Relaxed structures: YVO4

Biaxial strain was applied to YVO4 in the (001) plane. Positive strain is tensile. The atoms and the rest of the lattice relaxed, so that the only stress is the imposed one.

YVO4 (I41/amd), relaxed in PBEsol+U (SIESTA):
{"group": "I4_1/amd", "origin": 2, "cell": {"a": 7.115, "c": 6.278}, "sites": [["O", "16h", 0, 0.0649, 0.699], ["V", "4a", 0, 0.25, 0.875], ["Y", "4b", 0, 0.25, 0.375]]}

YVO4 (I41/amd), -1.5% biaxial strain in the (001) plane, relaxed in r2SCAN (our DFT code):
{"group": "I4_1/amd", "origin": 2, "cell": {"a": 7.022, "c": 6.34}, "sites": [["O", "16h", 0, 0.0646, 0.702], ["V", "4a", 0, 0.25, 0.875], ["Y", "4b", 0, 0.25, 0.375]]}

YVO4 (I41/amd), -1.5% biaxial strain in the (001) plane, relaxed in PBEsol (our DFT code):
{"group": "I4_1/amd", "origin": 2, "cell": {"a": 7.002, "c": 6.295}, "sites": [["O", "16h", 0, 0.0641, 0.7008], ["V", "4a", 0, 0.25, 0.875], ["Y", "4b", 0, 0.25, 0.375]]}

YVO4 (I41/amd), -1.5% biaxial strain in the (001) plane, relaxed in TM (VASP):
{"group": "I4_1/amd", "origin": 2, "cell": {"a": 7.027, "c": 6.357}, "sites": [["O", "16h", 0, 0.0635, 0.7009], ["V", "4a", 0, 0.25, 0.875], ["Y", "4b", 0, 0.25, 0.375]]}

YVO4 (I41/amd), -1.5% biaxial strain in the (001) plane, relaxed in PBEsol+U (SIESTA):
{"group": "I4_1/amd", "origin": 2, "cell": {"a": 7.008, "c": 6.334}, "sites": [["O", "16h", 0, 0.0636, 0.6996], ["V", "4a", 0, 0.25, 0.875], ["Y", "4b", 0, 0.25, 0.375]]}

YVO4 (I41/amd), -3% biaxial strain in the (001) plane, relaxed in r2SCAN (our DFT code):
{"group": "I4_1/amd", "origin": 2, "cell": {"a": 6.915, "c": 6.405}, "sites": [["O", "16h", 0, 0.0635, 0.7026], ["V", "4a", 0, 0.25, 0.875], ["Y", "4b", 0, 0.25, 0.375]]}

YVO4 (I41/amd), -3% biaxial strain in the (001) plane, relaxed in PBEsol (our DFT code):
{"group": "I4_1/amd", "origin": 2, "cell": {"a": 6.895, "c": 6.36}, "sites": [["O", "16h", 0, 0.063, 0.7013], ["V", "4a", 0, 0.25, 0.875], ["Y", "4b", 0, 0.25, 0.375]]}

YVO4 (I41/amd), -3% biaxial strain in the (001) plane, relaxed in TM (VASP):
{"group": "I4_1/amd", "origin": 2, "cell": {"a": 6.92, "c": 6.423}, "sites": [["O", "16h", 0, 0.0626, 0.7013], ["V", "4a", 0, 0.25, 0.875], ["Y", "4b", 0, 0.25, 0.375]]}

YVO4 (I41/amd), -3% biaxial strain in the (001) plane, relaxed in PBEsol+U (SIESTA):
{"group": "I4_1/amd", "origin": 2, "cell": {"a": 6.901, "c": 6.399}, "sites": [["O", "16h", 0, 0.0627, 0.7001], ["V", "4a", 0, 0.25, 0.875], ["Y", "4b", 0, 0.25, 0.375]]}

YVO4 (I41/amd), -4.5% biaxial strain in the (001) plane, relaxed in r2SCAN (our DFT code):
{"group": "I4_1/amd", "origin": 2, "cell": {"a": 6.808, "c": 6.482}, "sites": [["O", "16h", 0, 0.0627, 0.7032], ["V", "4a", 0, 0.25, 0.875], ["Y", "4b", 0, 0.25, 0.375]]}

YVO4 (I41/amd), -4.5% biaxial strain in the (001) plane, relaxed in PBEsol (our DFT code):
{"group": "I4_1/amd", "origin": 2, "cell": {"a": 6.788, "c": 6.436}, "sites": [["O", "16h", 0, 0.0623, 0.7019], ["V", "4a", 0, 0.25, 0.875], ["Y", "4b", 0, 0.25, 0.375]]}

YVO4 (I41/amd), -4.5% biaxial strain in the (001) plane, relaxed in TM (VASP):
{"group": "I4_1/amd", "origin": 2, "cell": {"a": 6.813, "c": 6.5}, "sites": [["O", "16h", 0, 0.062, 0.7016], ["V", "4a", 0, 0.25, 0.875], ["Y", "4b", 0, 0.25, 0.375]]}

YVO4 (I41/amd), -4.5% biaxial strain in the (001) plane, relaxed in PBEsol+U (SIESTA):
{"group": "I4_1/amd", "origin": 2, "cell": {"a": 6.794, "c": 6.476}, "sites": [["O", "16h", 0, 0.062, 0.7006], ["V", "4a", 0, 0.25, 0.875], ["Y", "4b", 0, 0.25, 0.375]]}

YVO4 (I41/amd), -4.5% biaxial strain in the (001) plane, other dimensions held, relaxed in r2SCAN (our DFT code):
{"group": "I4_1/amd", "origin": 2, "cell": {"a": 6.808, "c": 6.284}, "sites": [["O", "16h", 0, 0.0624, 0.7006], ["V", "4a", 0, 0.25, 0.875], ["Y", "4b", 0, 0.25, 0.375]]}

YVO4 (I41/amd), -4.5% biaxial strain in the (001) plane, other dimensions held, relaxed in PBEsol (our DFT code):
{"group": "I4_1/amd", "origin": 2, "cell": {"a": 6.788, "c": 6.239}, "sites": [["O", "16h", 0, 0.062, 0.6993], ["V", "4a", 0, 0.25, 0.875], ["Y", "4b", 0, 0.25, 0.375]]}

YVO4 (I41/amd), -4.5% biaxial strain in the (001) plane, other dimensions held, relaxed in TM (VASP):
{"group": "I4_1/amd", "origin": 2, "cell": {"a": 6.813, "c": 6.3}, "sites": [["O", "16h", 0, 0.0616, 0.6992], ["V", "4a", 0, 0.25, 0.875], ["Y", "4b", 0, 0.25, 0.375]]}

YVO4 (I41/amd), -4.5% biaxial strain in the (001) plane, other dimensions held, relaxed in PBEsol+U (SIESTA):
{"group": "I4_1/amd", "origin": 2, "cell": {"a": 6.794, "c": 6.278}, "sites": [["O", "16h", 0, 0.0618, 0.698], ["V", "4a", 0, 0.25, 0.875], ["Y", "4b", 0, 0.25, 0.375]]}
